Relaxed structures: Mo2Ru2CN3

In Mo2Ru2CN3, every Ru atom was replaced by Nb or Ta. Each began in the structure of Mo2Ru2CN3, and the atoms and the lattice relaxed within its symmetry.

Mo2Nb2CN3 (P3m1), relaxed in PBE (VASP):
{"group": "P3m1", "cell": {"a": 2.928, "c": 11.486}, "sites": [["C", "1b", "1/3", "2/3", 0.1213], ["Mo", "1a", 0, 0, 0.001], ["Mo", "1a", 0, 0, 0.5009], ["N", "1b", "1/3", "2/3", 0.3786], ["N", "1c", "2/3", "1/3", 0.6258], ["N", "1c", "2/3", "1/3", 0.872], ["Nb", "1a", 0, 0, 0.2506], ["Nb", "1a", 0, 0, 0.7498]]}

Mo2Nb2CN3 (P3m1), held on the lattice of Mo2Ru2CN3, relaxed in PBE (VASP):
{"group": "P3m1", "cell": {"a": 2.909, "c": 11.448}, "sites": [["C", "1b", "1/3", "2/3", 0.1214], ["Mo", "1a", 0, 0, 0.0009], ["Mo", "1a", 0, 0, 0.5009], ["N", "1b", "1/3", "2/3", 0.3785], ["N", "1c", "2/3", "1/3", 0.6257], ["N", "1c", "2/3", "1/3", 0.8722], ["Nb", "1a", 0, 0, 0.2506], ["Nb", "1a", 0, 0, 0.7498]]}
